Tetragonal Lu2IrCo from first principles

This crystal was built from Sc2IrCo (P4/mmm) by replacing Sc by Lu.

We optimised the atoms and lattice with plane-wave PBEsol in VASP, keeping the symmetry. For comparison we relaxed it with the machine-learned potential PET-OMat-S and revTPSS (VASP).

Computing times, on virtual CPUs of a shared Intel Xeon server
Method | k-points | One run
PBEsol (VASP) | 8×8×12 | not given
revTPSS (VASP) | 8×8×12 | not given
PET-OMat-S | n/a | under 1 s on 1 CPU
PBEsol+DMFT (w2dynamics) | 16×12×12 | 6.2 min on 8 CPUs
One run is the wall time to compute the 4-atom cell from scratch, at fixed geometry with those k-points, plus any analysis of its bands, orbitals and charges, which differs between methods. DMFT's k-points and times are for primitive cells, which can have fewer atoms, and one run covers its bands and all the iterations of its loop.

The anisotropy is the energy with the spins across an axis, as a mean over such directions, less that with them along it. Here that axis is the crystal's main axis of symmetry. It is the spin-orbit part alone, with no dipolar or shape energy, for a perfectly ordered crystal at 0 K, from the magnetic force theorem on a finer k-mesh than the one listed (in the first method, 14×14×20). In tests on 17 metals, PBEsol gave the measured sign for 16, but came within a factor of two for only 10. Bulk Lu2IrCo was computed with parallel spins. At its relaxed geometry under PBEsol, the lower of two antiparallel starts ends within 15 meV per magnetic atom, so the true order is left open. A review of the runs doubts the volume per atom, formation energy and spin moment per atom from revTPSS (VASP), as the cell may not be fully relaxed.

data_Lu2IrCo
_symmetry_space_group_name_H-M 'P4/mmm'
_symmetry_Int_Tables_number 123
_cell_length_a 4.644
_cell_length_b 4.644
_cell_length_c 3.253
_cell_angle_alpha 90
_cell_angle_beta 90
_cell_angle_gamma 90
loop_
_atom_site_label
_atom_site_fract_x
_atom_site_fract_y
_atom_site_fract_z
Lu1 0 0.5 0.5
Co1 0 0 0
Ir1 0.5 0.5 0

At 0 K, PET-OMat-S finds no imaginary vibration in a supercell of 64 atoms.

Property | Method and value
Formation energy (eV/atom) | PBEsol gives −0.562, PET-OMat-S gives −0.631, revTPSS gives −0.663
Spin moment per atom (μB) | PBEsol gives 0.09, revTPSS gives 0.11
Volume per atom (Å³) | PBEsol gives 17.54, PET-OMat-S gives 18.21, revTPSS gives 16.17
Magnetocrystalline anisotropy (positive for an easy axis), in meV/atom | PBEsol gives −0.051

It has no band gap in PBEsol. Dynamical mean-field theory (PBEsol+DMFT in w2dynamics; U = 7.3 eV and J = 0.88 eV on Co d; no 4f states) describes the paramagnet at 600 K. Such results depend on U and J. The paramagnet is a Fermi liquid. It has a mass enhancement of 1.8 and no large unscreened d moment.